Computed properties of SrVBi2 (I4/mmm)

The starting structure is that of BaMnBi2 (I4/mmm), with Ba replaced by Sr and Mn replaced by V.

Method
The geometry is from PBEsol (420 eV cutoff) under symmetry constraints. Single-point runs followed with r2SCAN. Values from the machine-learned potential SevenNet-0 follow a separate relaxation.

Computing times, on virtual CPUs of a shared Intel Xeon (Granite Rapids) server
Method | k-points | One run
PBEsol | 8×8×8 | 2.1 min on 2 CPUs
r2SCAN | 8×8×8 | 94 s on 6 CPUs
SevenNet-0 | n/a | under 1 s on 1 CPU
One run is the wall time to compute the 8-atom cell from scratch, at fixed geometry with those k-points, plus any analysis of its bands, orbitals and charges, which differs between methods.

The density of states is a broadened average over interpolated bands, and can be 20% or more from the value at the Fermi level itself. PBEsol: This metal's phonons change too much with the k-mesh or smearing to give. Bulk SrVBi2 was computed with parallel spins. At its relaxed geometry under PBEsol, the lower of two antiparallel starts ends within 15 meV per magnetic atom, so the true order is left open.

Structure
The crystal is tetragonal (I4/mmm). Its primitive cell in extended XYZ format, in Å:
8
Lattice="0 -4.5458 0 -4.5458 0 0 2.2729 -2.2729 -11.2098" pbc="T T T"
V -2.273 -4.546 -5.605
V 0 -2.273 -5.605
Sr 0 -4.546 -2.644
Sr -2.273 -2.273 -8.566
Bi -2.273 0 0
Bi 0 -2.273 0
Bi 0 -4.546 -7.257
Bi -2.273 -2.273 -3.952

Stability
At 0 K, SevenNet-0 finds a vibration that is very soft or unstable.

Properties
Property | PBEsol | SevenNet-0 | r2SCAN
Formation energy (eV/atom) | −0.227 | −0.242 | n/a
Spin moment per atom (μB) | 0.73 | n/a | 0.75
Volume per atom (Å³) | 28.96 | 29.93 | n/a
Bulk modulus (GPa) | 40 | 42 | n/a
Density of states at E_F (states/eV per atom) | 0.57 | n/a | 0.35
Shear modulus (GPa) | 24 | 16 | n/a

It has no band gap in PBEsol, and the states at the Fermi level are mainly V d.